Zr2VC3 (P4/mmm)

Zr2VC3 was derived from Ta2VC3 (P4/mmm; itself made from TaC by substitution) by replacing Ta by Zr.

How was it computed?
Structure relaxed by r2SCAN in our DFT code. Also run on that structure: the hybrid HSE06 (our DFT code). Relaxed separately: PBEsol (our DFT code).

Computing times, on virtual CPUs of a shared AMD EPYC server
Method | k-points | One run
r2SCAN (our DFT code) | 10×10×3 | 48 s on 1 CPU
r2SCAN (VASP) | 10×10×3 | not given
PBEsol (our DFT code) | 10×10×3 | 30 s on 1 CPU
OFR2 (VASP) | 10×10×3 | not given
r2SCAN+SOC (our DFT code) | 10×10×3 | 1.8 min on 1 CPU
HSE06 (our DFT code) | 10×10×3 | 87 s on 6 CPUs
HISS (our DFT code) | 10×10×3 | 96 s on 6 CPUs
PBEsol+DMFT (w2dynamics) | 12×12×4 | not given
One run is the wall time to compute the 12-atom cell from scratch, at fixed geometry with those k-points, plus any analysis of its bands, orbitals and charges, which differs between methods. DMFT's k-points and times are for primitive cells, which can have fewer atoms, and one run covers its bands and all the iterations of its loop.

A machine-learned potential finds that this structure, once disturbed, distorts and gains at least 6 meV per atom. The formation energy's elemental references include diamond-cubic C. HSE06 tends to make a metal's bands too wide and its moments too large, so a GGA is often nearer to measurement. The density of states is a broadened average over interpolated bands, and can be 20% or more from the value at the Fermi level itself.

Where are the atoms?
The crystal is tetragonal (P4/mmm). Its primitive cell in extended XYZ format, in Å:
12
Lattice="3.2349 0 0 0 3.2349 0 0 0 13.5196" pbc="T T T"
C 0 0 2.434
C 1.617 1.617 4.56
C 0 0 6.76
C 1.617 1.617 8.96
C 0 0 11.086
C 1.617 1.617 0
V 0 0 4.565
V 0 0 8.955
Zr 0 0 0
Zr 1.617 1.617 2.369
Zr 1.617 1.617 6.76
Zr 1.617 1.617 11.151

What does the calculation predict?
Property | Method and value
Formation energy (eV/atom) | r2SCAN gives −0.731, PBEsol gives −0.631
Volume per atom (Å³) | r2SCAN gives 11.79, PBEsol gives 11.49
Bulk modulus (GPa) | PBEsol gives 249
Density of states within 0.4 eV of E_F (states/eV per atom) | r2SCAN gives 0.37, HSE06 gives 0.28, PBEsol gives 0.38
Shear modulus (GPa) | PBEsol gives 174
Debye temperature from elasticity (K) | PBEsol gives 756

It has no band gap in r2SCAN. It has none in HSE06 or HISS either. Dynamical mean-field theory (PBEsol+DMFT in w2dynamics; U = 4.9 eV and J = 0.64 eV on V d) describes the paramagnet at 600 K. Such results depend on U and J. The paramagnet is a Fermi liquid. It has a mass enhancement of 1.2 and no large unscreened d moment.

What is known of its stability?
At 0 K, PBEsol finds no imaginary vibration at the zone centre, though the machine-learned potential PET-OMat-S finds it unstable, with imaginary vibration in a supercell of 48 atoms (down to 160i cm⁻¹).